Crystal record: CaCo3Pt4O12 (Im-3)

The starting structure is that of CaCu3Ir4O12 (Im-3), with Cu replaced by Co, and Ir replaced by Pt.

VASP relaxed the atoms and the lattice in PBE+U, with PBE PAW potentials (O, Ca_pv, Co, Pt), a 520 eV cutoff, Gaussian smearing of 0.05 eV, U = 3.32 eV on Co d and 4×4×4 k-points along the computed cell's own vectors. r2SCAN was run once at that geometry, with no U, from the same starting spins. The spins are collinear and spin–orbit coupling is left out, so no moment has an orbital part. An atom's moment is the part within a sphere round it, so the atoms' moments needn't add up to the cell's. In a test, such moments on V to Ni lay typically 0.2 to 0.4 μB from measured ordered moments. In a test, a search of spin orders like the one below ended with antiparallel spins for three in four known antiferromagnets, and with parallel ones for seven in eight ferromagnets.

Computing times, on virtual CPUs of a shared Intel Xeon server
Method | k-points | Work | Runs | Total CPU time
PBE+U (VASP) | 4×4×4 | 1 cell of 20 atoms, relaxed | 4 | 27 min
r2SCAN (VASP) | 4×4×4 | 1 cell of 20 atoms, fixed geometry | 1 | 20 min
A total includes any relaxation, mostly from another method's geometry, and further runs for band edges, spin states, other properties or references, whose cells and meshes can differ.

A machine-learned potential finds that the relaxed structure, once disturbed, distorts and gains about 25 meV per atom or more. The PBE+U formation energy is against the pure elements, each relaxed by the same method but with no U on Co. It includes the fitted corrections of Wang et al. (2021) that the Materials Project uses: −0.687 eV for each O and −1.638 eV for each Co. In a test on known compounds, such values lay typically 0.05 eV per atom from measured enthalpies, and over 0.18 in one case of ten. It doesn't show whether the crystal is stable against other compounds.

The crystal is cubic (Im-3). Its 20-atom cell in JSON:
{"lattice_angstrom": [[-3.8124, 3.8124, 3.8124], [3.8124, -3.8124, 3.8124], [3.8124, 3.8124, -3.8124]], "species": ["O", "O", "O", "O", "O", "O", "O", "O", "O", "O", "O", "O", "Ca", "Co", "Co", "Co", "Pt", "Pt", "Pt", "Pt"], "fractional": [[0.6925, 0.8272, 0.5197], [0.6925, 0.1728, 0.8652], [0.3075, 0.8272, 0.1348], [0.3075, 0.1728, 0.4803], [0.8272, 0.5197, 0.6925], [0.1728, 0.8652, 0.6925], [0.8272, 0.1348, 0.3075], [0.1728, 0.4803, 0.3075], [0.5197, 0.6925, 0.8272], [0.8652, 0.6925, 0.1728], [0.1348, 0.3075, 0.8272], [0.4803, 0.3075, 0.1728], [0.0, 0.0, 0.0], [0.5, 0.0, 0.5], [0.0, 0.5, 0.5], [0.5, 0.5, 0.0], [0.0, 0.0, 0.5], [0.5, 0.0, 0.0], [0.0, 0.5, 0.0], [0.5, 0.5, 0.5]]}

Spin moments in μB, in the same order of atoms:
PBE+U: 0.05 0.05 0.05 0.05 0.05 0.05 0.05 0.05 0.05 0.05 0.05 0.05 0.02 2.63 2.63 2.63 0.06 0.06 0.06 0.06
r2SCAN: 0.06 0.06 0.06 0.06 0.06 0.06 0.06 0.06 0.06 0.06 0.06 0.06 0.02 2.58 2.58 2.58 0.06 0.06 0.06 0.06

Net spin moment of the 20-atom cell: PBE+U gives 9.00 μB, r2SCAN gives 9.00 μB
Formation energy: PBE+U gives −1.269 eV/atom
Volume: PBE+U gives 11.08 Å³ per atom

In PBE+U the state given has parallel spins, and a gap at the computed k-points. Its spins started with sizes of 4 μB on Co. The crystal was first relaxed from a start with parallel spins, and one other pattern of signs was then tried at that geometry. The first state is the one given. The other had antiparallel spins that don't cancel, with a net moment of 3.00 μB for this cell, and lay within 1 meV per atom of Co of it, above or below. So small a difference leaves the true order open. The relaxation kept the symmetry of the atoms and their starting spins. Any distortions of under 0.02 Å were then averaged out.